Crystal record: Nb3W3Mo2 (Immm)

The starting structure is a calculated one from the Alexandria database (agm003332078).

The geometry is from r2SCAN (our DFT code, 500 eV cutoff) under symmetry constraints. Single-point runs followed with the hybrid HSE12 (our DFT code). Values from PBEsol (our DFT code) and the machine-learned potential PET-OMat-S follow a separate relaxation.

Computing times, on virtual CPUs of a shared AMD EPYC server
Method | k-points | One run
r2SCAN (our DFT code) | 9×9×9 | 77 s on 1 CPU
r2SCAN (VASP) | 9×9×9 | not given
PBEsol (our DFT code) | 9×9×9 | 60 s on 1 CPU
r2SCAN+D3(BJ)-ATM (our DFT code) | 9×9×9 | 49 s on 1 CPU
HSE06 (our DFT code) | 9×9×9 | 50 s on 16 CPUs
HSE12 (our DFT code) | 9×9×9 | 53 s on 16 CPUs
PET-OMat-S | n/a | under 1 s on 1 CPU
One run is the wall time to compute the 8-atom cell from scratch, at fixed geometry with those k-points, plus any analysis of its bands, orbitals and charges, which differs between methods.

HSE12 tends to make a metal's bands too wide and its moments too large, so a GGA is often nearer to measurement. HSE12 is a refit of the screened hybrid HSE06, with more exact exchange. The density of states is a broadened average over interpolated bands, and can be 20% or more from the value at the Fermi level itself.

Formation energy (eV/atom): r2SCAN gives −0.085, PBEsol gives −0.090, PET-OMat-S gives −0.067
Volume per atom (Å³): r2SCAN gives 16.47, PBEsol gives 16.15, PET-OMat-S gives 16.74
Bulk modulus (GPa): PBEsol gives 260, PET-OMat-S gives 239
Density of states at E_F (states/eV per atom): r2SCAN gives 0.46, PBEsol gives 0.48, HSE12 gives 0.38
Shear modulus (GPa): PBEsol gives 107, PET-OMat-S gives 84
Debye temperature from elasticity (K): PBEsol gives 376, PET-OMat-S gives 337
Highest phonon at Γ (cm⁻¹): PBEsol gives 273, PET-OMat-S gives 266

It has no band gap in r2SCAN, and the states at the Fermi level are mainly Nb d and W d. It has none in HSE06 or HSE12 either.

At 0 K, PBEsol finds no imaginary vibration at the zone centre.

Orthorhombic, Immm (No. 71), with a = 4.523 Å, b = 4.541 Å, c = 12.833 Å
Nb 2a (0, 0, 0), 4j (1/2, 0, 0.1269)
Mo 4i (0, 0, 0.2498)
W 2c (0, 0, 1/2), 4j (0, 1/2, 0.1265)